Relaxed structures: Hf2SSeTe2

In Hf2SSeTe2, one S atom in 4 (site 2 of 2) was replaced by P, Cl or Br. All runs used one cell of 24 atoms, in which the atoms and the lattice relaxed.

P substituting for S (site 2 of 2) in Hf2SSeTe2 (Cm), 1 in 4, relaxed in PBE+D3(BJ):
24
Lattice="0.0002 -7.5076 -0.0001 6.5194 3.7536 -0.0015 -2.9685 1.8771 12.7922" pbc="T T T"
Se 4.27 -3.753 1.477
Se 4.27 -0.001 1.477
Te 0.987 -5.631 1.777
Te 0.976 -1.877 1.783
Te 2.419 -3.747 4.518
Te 2.419 -0.007 4.518
P -0.856 -1.877 4.889
S -0.87 -5.631 4.967
Hf 0.163 -3.721 6.262
Hf 3.557 -1.877 6.343
Hf 0.163 -0.032 6.262
Hf 3.587 1.877 6.315
Te 1.325 -1.877 8.178
Te 1.325 1.877 8.155
Te 4.58 -0.003 8.251
Te 4.58 3.757 8.251
Se 2.375 0.001 11.126
Se 2.376 3.753 11.125
S -0.891 -1.878 11.343
S -0.892 1.878 11.344
Hf 0.206 -3.754 12.692
Hf 3.459 -1.88 12.663
Hf 0.209 0 12.691
Hf 3.46 1.88 12.664

Br substituting for S (site 2 of 2) in Hf2SSeTe2 (Cm), 1 in 4, relaxed in PBE+D3(BJ):
24
Lattice="0 -7.5443 0.0001 6.5276 3.7721 -0.026 -3.0195 1.8859 12.8603" pbc="T T T"
Se 4.314 -3.77 1.427
Se 4.313 -0.002 1.426
Te 1.017 -5.659 1.737
Te 1.039 -1.886 1.72
Te 2.35 -3.773 4.567
Te 2.35 0.001 4.568
Br -0.939 -1.886 4.777
S -0.905 -5.658 5.023
Hf 0.169 -3.855 6.406
Hf 3.497 -1.886 6.393
Hf 0.169 0.084 6.407
Hf 3.409 1.886 6.435
Te 1.258 -1.886 8.198
Te 4.545 0.018 8.257
Te 1.264 1.887 8.291
Te 4.544 3.755 8.258
Se 2.363 -0.002 11.135
Se 2.356 3.773 11.143
S -0.906 -1.888 11.377
S -0.906 1.887 11.373
Hf 0.19 -3.772 12.724
Hf 3.451 -1.885 12.678
Hf 0.196 -0.001 12.711
Hf 3.45 1.884 12.677
